Relaxed structures: TlGaO2

One point defect at a time was put into TlGaO2: Tl vacancy; Ga interstitial; Ar interstitial. The perfect cell has 32 atoms. Its lattice was held, and the atoms relaxed.

TlGaO2 (Ima2), relaxed in r2SCAN+rVV10:
{"group": "Ima2", "cell": {"a": 5.748, "b": 8.041, "c": 5.331}, "sites": [["Ga", "4b", 0.25, 0.6266, 0.0216], ["O", "4a", 0, 0, 0.6291], ["O", "4b", 0.25, 0.6694, 0.6829], ["Tl", "4b", 0.25, 0.1284, 0.0017]]}

A neutral Tl vacancy in TlGaO2 (Ima2), 32-atom cell, relaxed in r2SCAN:
31
Lattice="5.7815 0 -5.3849 5.7815 0 5.3849 0 -8.0671 -5.3849" pbc="T T T"
Ga 7.227 -7.146 -8.212
O 7.227 -6.707 -6.413
O 5.755 -4.028 -6.064
Ga 7.227 -5.046 -5.563
Ga 4.305 -3.008 -5.502
Tl 4.32 -7.024 -5.33
Tl 10.134 -7.024 -5.33
O 1.445 -5.451 -3.668
O 7.227 -5.392 -3.748
O 4.254 -2.658 -3.693
O 5.786 -8.036 -3.358
O 8.668 -8.036 -3.358
O 5.761 -0.047 -3.411
Ga 7.227 -6.979 -2.809
Ga 4.307 -1.027 -2.795
Tl 3.906 -4.882 -2.705
Tl 10.548 -4.882 -2.705
Tl 7.227 -3.078 -2.705
O 7.227 -6.681 -0.991
O 4.336 -1.363 -0.984
O 10.118 -1.363 -0.984
O 2.917 -4.028 -0.679
O 5.783 -4.048 -0.693
O 8.671 -4.048 -0.693
Tl 1.445 -1.182 -0.213
Ga 7.227 -5.048 -0.1
Ga 4.367 -3.008 -0.117
Tl 7.227 -1.131 0.186
O 4.418 -2.658 1.692
O 2.911 -0.047 1.974
Ga 4.365 -1.027 2.59

A neutral Tl vacancy in TlGaO2 (Ima2), 32-atom cell, relaxed in PBEsol:
31
Lattice="5.7613 0 -5.3542 5.7613 0 5.3542 0 -8.031 -5.3542" pbc="T T T"
Ga 7.202 -7.104 -8.166
O 7.202 -6.705 -6.352
O 5.735 -4.008 -6.055
Ga 7.202 -5.022 -5.526
Ga 4.29 -2.992 -5.464
Tl 4.298 -6.975 -5.291
Tl 10.105 -6.975 -5.291
O 7.202 -5.342 -3.702
O 1.44 -5.398 -3.625
O 4.25 -2.675 -3.647
O 5.764 -8.002 -3.379
O 8.639 -8.002 -3.379
O 5.743 -0.049 -3.422
Ga 7.202 -6.951 -2.79
Ga 4.291 -1.026 -2.776
Tl 3.925 -4.892 -2.676
Tl 10.479 -4.892 -2.676
Tl 7.202 -3.038 -2.685
O 7.202 -6.682 -0.963
O 4.321 -1.325 -0.955
O 10.083 -1.325 -0.955
O 2.907 -4.008 -0.7
O 5.76 -4.031 -0.728
O 8.643 -4.031 -0.728
Tl 1.44 -1.189 -0.171
Ga 7.202 -5.026 -0.096
Ga 4.352 -2.992 -0.11
Tl 7.202 -1.108 0.146
O 4.392 -2.675 1.707
O 2.899 -0.049 1.932
Ga 4.351 -1.026 2.578

A neutral Tl vacancy in TlGaO2 (Ima2), 32-atom cell, relaxed in r2SCAN+rVV10:
31
Lattice="5.7482 0 -5.3312 5.7482 0 5.3312 0 -8.0408 -5.3312" pbc="T T T"
Ga 7.185 -7.119 -8.134
O 7.185 -6.706 -6.329
O 5.721 -4.011 -6.019
Ga 7.185 -5.027 -5.512
Ga 4.28 -2.996 -5.442
Tl 4.292 -6.988 -5.284
Tl 10.079 -6.988 -5.284
O 7.185 -5.354 -3.693
O 1.437 -5.414 -3.608
O 4.23 -2.667 -3.633
O 5.729 -0.049 -3.401
O 5.751 -8.006 -3.335
O 8.62 -8.006 -3.335
Ga 7.185 -6.951 -2.776
Ga 4.284 -1.024 -2.765
Tl 3.928 -4.9 -2.673
Tl 10.443 -4.9 -2.673
Tl 7.185 -3.038 -2.69
O 7.185 -6.671 -0.957
O 4.321 -1.337 -0.952
O 10.05 -1.337 -0.952
O 2.902 -4.011 -0.688
O 5.747 -4.034 -0.71
O 8.623 -4.034 -0.71
Tl 1.437 -1.198 -0.232
Ga 7.185 -5.024 -0.091
Ga 4.342 -2.996 -0.111
Tl 7.185 -1.141 0.18
O 4.393 -2.667 1.699
O 2.893 -0.049 1.931
Ga 4.338 -1.024 2.566

A neutral Ga interstitial in TlGaO2 (Ima2), 32-atom cell, relaxed in r2SCAN:
33
Lattice="5.7815 0 -5.3849 5.7815 0 5.3849 0 -8.0671 -5.3849" pbc="T T T"
Ga 7.225 -7.053 -8.154
O 7.01 -6.677 -6.364
Tl 4.202 -7.003 -5.508
Ga 7.219 -5.1 -5.427
Ga 4.255 -3.017 -5.446
O 5.72 -4.109 -5.157
Ga 9.421 -6.3 -3.68
O 3.96 -2.483 -3.707
O 7.532 -5.677 -3.64
O 1.707 -5.443 -3.624
O 5.793 0 -3.382
Tl 4.332 -4.933 -2.94
O 8.759 -7.881 -2.832
Ga 4.423 -1.023 -2.724
Ga 7.007 -7.176 -2.606
Tl 7.299 -3.166 -2.635
Tl 10.945 -4.508 -2.527
Tl 1.653 -2.66 -2.545
O 10.297 -1.529 -1.089
O 4.593 -1.472 -0.959
O 7.017 -6.729 -0.835
Tl 4.407 -6.997 -0.72
O 2.816 -4.082 -0.735
O 8.656 -4.089 -0.68
O 5.736 -4.133 -0.436
Ga 4.267 -3.099 -0.124
Tl 7.135 -1.04 -0.088
Ga 7.241 -5.069 -0.011
Tl 1.379 -1.127 0.213
O 3.991 -2.669 1.631
O 5.805 -0.161 1.902
O 2.843 -0.059 2.094
Ga 4.303 -1.091 2.525

A neutral Ga interstitial in TlGaO2 (Ima2), 32-atom cell, relaxed in PBEsol:
33
Lattice="5.7613 0 -5.3542 5.7613 0 5.3542 0 -8.031 -5.3542" pbc="T T T"
O 5.753 -8.022 -8.769
Ga 7.186 -7.02 -8.114
O 6.975 -6.668 -6.311
Tl 4.189 -6.968 -5.459
Ga 7.209 -5.07 -5.4
Ga 4.233 -2.998 -5.396
O 5.736 -4.04 -5.064
Ga 9.418 -6.273 -3.661
O 7.53 -5.616 -3.599
O 1.677 -5.381 -3.582
O 3.915 -2.518 -3.633
Tl 4.326 -4.941 -2.921
O 8.718 -7.863 -2.845
Ga 4.416 -1.027 -2.694
Ga 6.973 -7.135 -2.599
Tl 7.237 -3.126 -2.626
Tl 1.624 -2.646 -2.56
Tl 10.893 -4.503 -2.443
O 10.265 -1.486 -1.049
O 4.589 -1.431 -0.913
O 6.979 -6.73 -0.81
O 2.817 -4.061 -0.785
Tl 4.402 -6.975 -0.718
O 8.639 -4.081 -0.706
O 5.72 -4.118 -0.52
Ga 4.259 -3.088 -0.123
Tl 7.124 -1.047 -0.09
Ga 7.217 -5.048 -0.018
Tl 1.392 -1.151 0.188
O 3.989 -2.699 1.649
O 5.768 -0.145 1.853
O 2.834 -0.051 2.044
Ga 4.285 -1.094 2.513

A neutral Ga interstitial in TlGaO2 (Ima2), 32-atom cell, relaxed in r2SCAN+rVV10:
33
Lattice="5.7482 0 -5.3312 5.7482 0 5.3312 0 -8.0408 -5.3312" pbc="T T T"
O 5.745 -8.03 -8.711
Ga 7.174 -7.029 -8.077
O 6.957 -6.669 -6.286
Tl 4.193 -6.972 -5.45
Ga 7.19 -5.082 -5.376
Ga 4.234 -3.001 -5.384
O 5.717 -4.06 -5.097
Ga 9.362 -6.283 -3.632
O 7.484 -5.64 -3.583
O 1.716 -5.409 -3.569
O 3.932 -2.5 -3.64
Tl 4.312 -4.94 -2.911
O 8.688 -7.873 -2.818
Ga 4.397 -1.019 -2.692
Ga 6.944 -7.152 -2.578
Tl 7.217 -3.136 -2.619
Tl 10.87 -4.501 -2.485
Tl 1.622 -2.654 -2.549
O 10.251 -1.503 -1.059
O 4.578 -1.449 -0.925
O 6.981 -6.721 -0.805
O 2.811 -4.075 -0.766
Tl 4.388 -6.976 -0.704
O 8.622 -4.077 -0.695
O 5.711 -4.118 -0.432
Ga 4.242 -3.088 -0.124
Tl 7.123 -1.047 -0.092
Ga 7.216 -5.051 -0.011
Tl 1.393 -1.137 0.186
O 3.94 -2.679 1.63
O 5.758 -0.159 1.852
O 2.821 -0.059 2.064
Ga 4.272 -1.094 2.498

A neutral Ar interstitial in TlGaO2 (Ima2), 32-atom cell, relaxed in r2SCAN:
33
Lattice="5.7815 0 -5.3849 5.7815 0 5.3849 0 -8.0671 -5.3849" pbc="T T T"
Ga 7.41 -7.033 -8.111
O 7.545 -6.717 -6.302
O 5.861 -4.287 -5.997
Tl 10.07 -7.109 -5.489
Ga 4.536 -3.123 -5.489
Tl 3.862 -6.492 -5.269
Ga 7.324 -5.168 -5.324
O 4.74 -2.63 -3.725
O 1.495 -5.427 -3.644
O 7.208 -5.399 -3.519
O 3.092 -8.005 -3.266
O 9.01 -7.736 -3.213
O 5.975 -0.042 -3.141
Tl 10.316 -5.102 -2.849
Ga 4.426 -1.022 -2.828
Ga 7.404 -7.039 -2.677
Tl 4.61 -4.962 -2.622
Tl 7.484 -2.913 -2.64
Tl 1.558 -3.081 -2.33
O 3.81 -1.661 -1.222
O 10.42 -1.537 -1.025
O 7.314 -6.623 -0.871
O 5.875 -3.88 -0.672
O 8.827 -4.173 -0.554
O 3.041 -4.262 -0.422
Tl 5.906 -0.351 -0.255
Ga 4.325 -3.012 -0.094
Ga 7.199 -4.952 -0.037
Tl 1.398 -0.985 0.105
Ar 8.087 -1.722 0.477
O 4.458 -2.587 1.666
O 6.023 -0.05 2.234
Ga 4.515 -1.012 2.618

A neutral Ar interstitial in TlGaO2 (Ima2), 32-atom cell, relaxed in PBEsol:
33
Lattice="5.7613 0 -5.3542 5.7613 0 5.3542 0 -8.031 -5.3542" pbc="T T T"
O 5.934 -8.027 -8.519
Ga 7.387 -6.978 -8.065
O 7.535 -6.721 -6.242
O 5.832 -4.299 -5.971
Tl 10.073 -7.062 -5.451
Ga 4.526 -3.109 -5.454
Tl 3.878 -6.482 -5.265
Ga 7.311 -5.153 -5.282
O 4.735 -2.636 -3.678
O 1.509 -5.346 -3.59
O 7.206 -5.338 -3.466
O 3.069 -7.966 -3.299
O 8.976 -7.686 -3.219
Tl 10.268 -5.096 -2.833
Ga 4.406 -1.01 -2.807
Ga 7.37 -7.006 -2.652
Tl 4.575 -4.964 -2.617
Tl 7.447 -2.891 -2.604
Tl 1.518 -3.042 -2.286
O 3.755 -1.62 -1.194
O 10.38 -1.498 -0.998
O 7.282 -6.631 -0.831
O 5.859 -3.86 -0.698
O 8.801 -4.161 -0.594
O 3.043 -4.261 -0.48
Tl 5.914 -0.387 -0.285
Ga 4.308 -2.995 -0.097
Ga 7.178 -4.933 -0.032
Tl 1.403 -1.009 0.146
Ar 8.066 -1.747 0.519
O 4.433 -2.604 1.678
O 5.982 -0.025 2.161
Ga 4.488 -1.003 2.6

A neutral Ar interstitial in TlGaO2 (Ima2), 32-atom cell, relaxed in r2SCAN+rVV10:
33
Lattice="5.7482 0 -5.3312 5.7482 0 5.3312 0 -8.0408 -5.3312" pbc="T T T"
Ga 7.364 -7.002 -8.02
O 7.495 -6.733 -6.205
O 5.829 -4.293 -5.95
Tl 10.051 -7.072 -5.434
Ga 4.524 -3.119 -5.429
Tl 3.862 -6.493 -5.261
Ga 7.286 -5.164 -5.263
O 4.734 -2.63 -3.667
O 1.491 -5.381 -3.572
O 7.176 -5.351 -3.455
O 3.072 -7.968 -3.25
O 8.958 -7.69 -3.176
O 5.921 -0.009 -3.136
Tl 10.241 -5.088 -2.834
Ga 4.395 -1.012 -2.797
Ga 7.353 -7.006 -2.64
Tl 4.555 -4.968 -2.613
Tl 7.422 -2.89 -2.599
Tl 1.517 -3.051 -2.326
O 3.738 -1.653 -1.211
O 10.395 -1.529 -1.007
O 7.262 -6.614 -0.83
O 5.842 -3.865 -0.676
O 3.031 -4.273 -0.453
O 8.781 -4.162 -0.546
Tl 5.879 -0.406 -0.264
Ga 4.289 -3.006 -0.104
Ga 7.158 -4.932 -0.02
Tl 1.404 -1.008 0.117
Ar 8.092 -1.686 0.467
O 4.422 -2.586 1.655
O 5.978 -0.03 2.182
Ga 4.482 -1.004 2.59
